Computed properties of TaWMo3 (I4mm)

The starting structure is that of Mo (Fm-3m), with 1/5 of the Mo replaced by W and 1/5 of the Mo replaced by Ta in one ordered arrangement.

Our DFT code relaxed the cell in r2SCAN, with our DFT code's soft PAW datasets, plane waves to 500 eV, Gaussian smearing of 0.1 eV. A copy was also relaxed with PBEsol (our DFT code), the machine-learned potential SevenNet-0 and the hybrid HSE06 (our DFT code).

Computing times, on virtual CPUs of a shared Intel Xeon server
Method | k-points | One run
r2SCAN (our DFT code) | 12×12×12 | 2 min on 2 CPUs
r2SCAN (VASP) | 12×12×12 | not given
PBEsol (our DFT code) | 12×12×12 | 61 s on 2 CPUs
r2SCAN+SOC (our DFT code) | 12×12×12 | 3.8 min on 2 CPUs
HSE06 (our DFT code) | 11×11×11 | 81 s on 12 CPUs
HSEsol (our DFT code) | 11×11×11 | 78 s on 12 CPUs
SevenNet-0 | n/a | under 1 s on 1 CPU
One run is the wall time to compute the 5-atom cell from scratch, at fixed geometry with those k-points, plus any analysis of its bands, orbitals and charges, which differs between methods.

HSE06 tends to make a metal's bands too wide and its moments too large, so a GGA is often nearer to measurement. The density of states is a broadened average over interpolated bands, and can be 20% or more from the value at the Fermi level itself. The k-mesh alone can make changes of about 3% in the density of states, so its trend here is hardly resolved.

{"space_group": "I4mm (No. 107)", "abc_angstrom": [3.175, 3.175, 15.967], "angles": [90, 90, 90], "sites": [["Mo", "2a", 0, 0, 0.0034], ["Mo", "2a", 0, 0, 0.5994], ["Mo", "2a", 0, 0, 0.7968], ["Ta", "2a", 0, 0, 0.3998], ["W", "2a", 0, 0, 0.2005]]}

At 0 K, PBEsol finds no imaginary vibration at the zone centre, though SevenNet-0 finds it unstable, with imaginary vibration in a supercell of 80 atoms (down to 38i cm⁻¹).

Property | r2SCAN | PBEsol | SevenNet-0 | HSE06
Formation energy (eV/atom) | −0.124 | −0.118 | −0.119 | −0.139
Bulk modulus (GPa) | n/a | 276 | 236 | n/a
Density of states within 0.4 eV of E_F (states/eV per atom) | 0.40 | 0.44 | n/a | 0.31
Shear modulus (GPa) | n/a | 131 | 24 | n/a